Relaxed structures: MgWO4

A uniaxial stress strained MgWO4 along [010]. Positive strain is tensile. The atoms and the rest of the lattice relaxed, so that the only stress is the imposed one.

MgWO4 (P2/c), relaxed in SCAN (VASP):
{"group": "P2/c", "cell": {"a": 4.667, "b": 5.669, "c": 4.924, "beta": 90.45}, "sites": [["Mg", "2e", 0, 0.1696, 0.75], ["O", "4g", 0.2418, 0.1218, 0.0987], ["O", "4g", 0.283, 0.3919, 0.5648], ["W", "2f", 0.5, 0.3174, 0.25]]}

MgWO4 (P2/c), relaxed in TM (VASP):
{"group": "P2/c", "cell": {"a": 4.683, "b": 5.694, "c": 4.932, "beta": 90.38}, "sites": [["Mg", "2e", 0, 0.171, 0.75], ["O", "4g", 0.2417, 0.1198, 0.098], ["O", "4g", 0.2812, 0.3924, 0.5649], ["W", "2f", 0.5, 0.3156, 0.25]]}

MgWO4 (P2/c), -0.5% uniaxial strain along [010], relaxed in HSE06 (VASP):
{"group": "P2/c", "cell": {"a": 4.698, "b": 5.655, "c": 4.933, "beta": 90.73}, "sites": [["Mg", "2e", 0, 0.1714, 0.75], ["O", "4g", 0.2428, 0.1237, 0.1007], ["O", "4g", 0.2855, 0.3921, 0.5638], ["W", "2f", 0.5, 0.319, 0.25]]}

MgWO4 (P2/c), -0.5% uniaxial strain along [010], relaxed in PBEsol (Quantum ESPRESSO):
{"group": "P2/c", "cell": {"a": 4.702, "b": 5.656, "c": 4.933, "beta": 90.61}, "sites": [["Mg", "2e", 0, 0.1712, 0.75], ["O", "4g", 0.2415, 0.1216, 0.0998], ["O", "4g", 0.2842, 0.3931, 0.5647], ["W", "2f", 0.5, 0.3186, 0.25]]}

MgWO4 (P2/c), -0.5% uniaxial strain along [010], relaxed in r2SCAN (VASP):
{"group": "P2/c", "cell": {"a": 4.689, "b": 5.655, "c": 4.942, "beta": 90.58}, "sites": [["Mg", "2e", 0, 0.1694, 0.75], ["O", "4g", 0.2415, 0.1217, 0.0989], ["O", "4g", 0.2835, 0.3916, 0.565], ["W", "2f", 0.5, 0.3181, 0.25]]}

MgWO4 (P2/c), -0.5% uniaxial strain along [010], relaxed in SCAN (VASP):
{"group": "P2/c", "cell": {"a": 4.675, "b": 5.641, "c": 4.93, "beta": 90.49}, "sites": [["Mg", "2e", 0, 0.1698, 0.75], ["O", "4g", 0.2416, 0.1213, 0.0988], ["O", "4g", 0.2833, 0.3916, 0.5646], ["W", "2f", 0.5, 0.3173, 0.25]]}

MgWO4 (P2/c), -0.5% uniaxial strain along [010], relaxed in TM (VASP):
{"group": "P2/c", "cell": {"a": 4.693, "b": 5.665, "c": 4.937, "beta": 90.43}, "sites": [["Mg", "2e", 0, 0.1714, 0.75], ["O", "4g", 0.2416, 0.1192, 0.0979], ["O", "4g", 0.2815, 0.3922, 0.5646], ["W", "2f", 0.5, 0.3153, 0.25]]}

MgWO4 (P2/c), -1% uniaxial strain along [010], relaxed in HSE06 (VASP):
{"group": "P2/c", "cell": {"a": 4.706, "b": 5.627, "c": 4.939, "beta": 90.77}, "sites": [["Mg", "2e", 0, 0.1716, 0.75], ["O", "4g", 0.2427, 0.123, 0.1007], ["O", "4g", 0.2858, 0.3919, 0.5635], ["W", "2f", 0.5, 0.3187, 0.25]]}

MgWO4 (P2/c), -1% uniaxial strain along [010], relaxed in PBEsol (Quantum ESPRESSO):
{"group": "P2/c", "cell": {"a": 4.711, "b": 5.627, "c": 4.938, "beta": 90.66}, "sites": [["Mg", "2e", 0, 0.1716, 0.75], ["O", "4g", 0.2414, 0.1209, 0.0997], ["O", "4g", 0.2845, 0.3928, 0.5644], ["W", "2f", 0.5, 0.3183, 0.25]]}

MgWO4 (P2/c), -1% uniaxial strain along [010], relaxed in r2SCAN (VASP):
{"group": "P2/c", "cell": {"a": 4.698, "b": 5.626, "c": 4.947, "beta": 90.62}, "sites": [["Mg", "2e", 0, 0.1697, 0.75], ["O", "4g", 0.2413, 0.121, 0.0989], ["O", "4g", 0.2838, 0.3914, 0.5647], ["W", "2f", 0.5, 0.3178, 0.25]]}

MgWO4 (P2/c), -1% uniaxial strain along [010], relaxed in SCAN (VASP):
{"group": "P2/c", "cell": {"a": 4.684, "b": 5.612, "c": 4.936, "beta": 90.55}, "sites": [["Mg", "2e", 0, 0.1701, 0.75], ["O", "4g", 0.2415, 0.1207, 0.0987], ["O", "4g", 0.2836, 0.3914, 0.5643], ["W", "2f", 0.5, 0.3171, 0.25]]}

MgWO4 (P2/c), -1% uniaxial strain along [010], relaxed in TM (VASP):
{"group": "P2/c", "cell": {"a": 4.702, "b": 5.637, "c": 4.942, "beta": 90.49}, "sites": [["Mg", "2e", 0, 0.1718, 0.75], ["O", "4g", 0.2414, 0.1186, 0.0978], ["O", "4g", 0.2818, 0.392, 0.5643], ["W", "2f", 0.5, 0.3149, 0.25]]}

MgWO4 (P2/c), -1.5% uniaxial strain along [010], relaxed in HSE06 (VASP):
{"group": "P2/c", "cell": {"a": 4.714, "b": 5.598, "c": 4.944, "beta": 90.81}, "sites": [["Mg", "2e", 0, 0.1719, 0.75], ["O", "4g", 0.2426, 0.1224, 0.1007], ["O", "4g", 0.2861, 0.3916, 0.5633], ["W", "2f", 0.5, 0.3184, 0.25]]}

MgWO4 (P2/c), -1.5% uniaxial strain along [010], relaxed in PBEsol (Quantum ESPRESSO):
{"group": "P2/c", "cell": {"a": 4.721, "b": 5.599, "c": 4.943, "beta": 90.71}, "sites": [["Mg", "2e", 0, 0.172, 0.75], ["O", "4g", 0.2413, 0.1203, 0.0996], ["O", "4g", 0.2848, 0.3925, 0.5641], ["W", "2f", 0.5, 0.3179, 0.25]]}

MgWO4 (P2/c), -1.5% uniaxial strain along [010], relaxed in r2SCAN (VASP):
{"group": "P2/c", "cell": {"a": 4.707, "b": 5.598, "c": 4.952, "beta": 90.67}, "sites": [["Mg", "2e", 0, 0.1701, 0.75], ["O", "4g", 0.2412, 0.1204, 0.0988], ["O", "4g", 0.2841, 0.3911, 0.5644], ["W", "2f", 0.5, 0.3175, 0.25]]}

MgWO4 (P2/c), -1.5% uniaxial strain along [010], relaxed in SCAN (VASP):
{"group": "P2/c", "cell": {"a": 4.692, "b": 5.584, "c": 4.942, "beta": 90.61}, "sites": [["Mg", "2e", 0, 0.1703, 0.75], ["O", "4g", 0.2414, 0.1202, 0.0987], ["O", "4g", 0.2838, 0.3911, 0.564], ["W", "2f", 0.5, 0.317, 0.25]]}

MgWO4 (P2/c), -1.5% uniaxial strain along [010], relaxed in TM (VASP):
{"group": "P2/c", "cell": {"a": 4.711, "b": 5.608, "c": 4.947, "beta": 90.53}, "sites": [["Mg", "2e", 0, 0.1723, 0.75], ["O", "4g", 0.2413, 0.118, 0.0977], ["O", "4g", 0.2821, 0.3918, 0.564], ["W", "2f", 0.5, 0.3146, 0.25]]}

MgWO4 (P2/c), -1.5% uniaxial strain along [010], other dimensions held, relaxed in HSE06 (VASP):
{"group": "P2/c", "cell": {"a": 4.689, "b": 5.598, "c": 4.928, "beta": 90.68}, "sites": [["Mg", "2e", 0, 0.1714, 0.75], ["O", "4g", 0.2424, 0.1218, 0.1001], ["O", "4g", 0.2849, 0.3921, 0.5639], ["W", "2f", 0.5, 0.3181, 0.25]]}

MgWO4 (P2/c), -1.5% uniaxial strain along [010], other dimensions held, relaxed in PBEsol (Quantum ESPRESSO):
{"group": "P2/c", "cell": {"a": 4.693, "b": 5.599, "c": 4.928, "beta": 90.56}, "sites": [["Mg", "2e", 0, 0.1715, 0.75], ["O", "4g", 0.2412, 0.1197, 0.0989], ["O", "4g", 0.2834, 0.3931, 0.5646], ["W", "2f", 0.5, 0.3177, 0.25]]}

MgWO4 (P2/c), -1.5% uniaxial strain along [010], other dimensions held, relaxed in r2SCAN (VASP):
{"group": "P2/c", "cell": {"a": 4.68, "b": 5.598, "c": 4.937, "beta": 90.54}, "sites": [["Mg", "2e", 0, 0.1696, 0.75], ["O", "4g", 0.2411, 0.1199, 0.0981], ["O", "4g", 0.2828, 0.3916, 0.565], ["W", "2f", 0.5, 0.3173, 0.25]]}

MgWO4 (P2/c), -1.5% uniaxial strain along [010], other dimensions held, relaxed in SCAN (VASP):
{"group": "P2/c", "cell": {"a": 4.667, "b": 5.584, "c": 4.924, "beta": 90.45}, "sites": [["Mg", "2e", 0, 0.1697, 0.75], ["O", "4g", 0.2413, 0.1197, 0.098], ["O", "4g", 0.2826, 0.3916, 0.5647], ["W", "2f", 0.5, 0.3168, 0.25]]}

MgWO4 (P2/c), -1.5% uniaxial strain along [010], other dimensions held, relaxed in TM (VASP):
{"group": "P2/c", "cell": {"a": 4.683, "b": 5.608, "c": 4.932, "beta": 90.39}, "sites": [["Mg", "2e", 0, 0.1716, 0.75], ["O", "4g", 0.2412, 0.1174, 0.097], ["O", "4g", 0.2807, 0.3923, 0.5645], ["W", "2f", 0.5, 0.3145, 0.25]]}
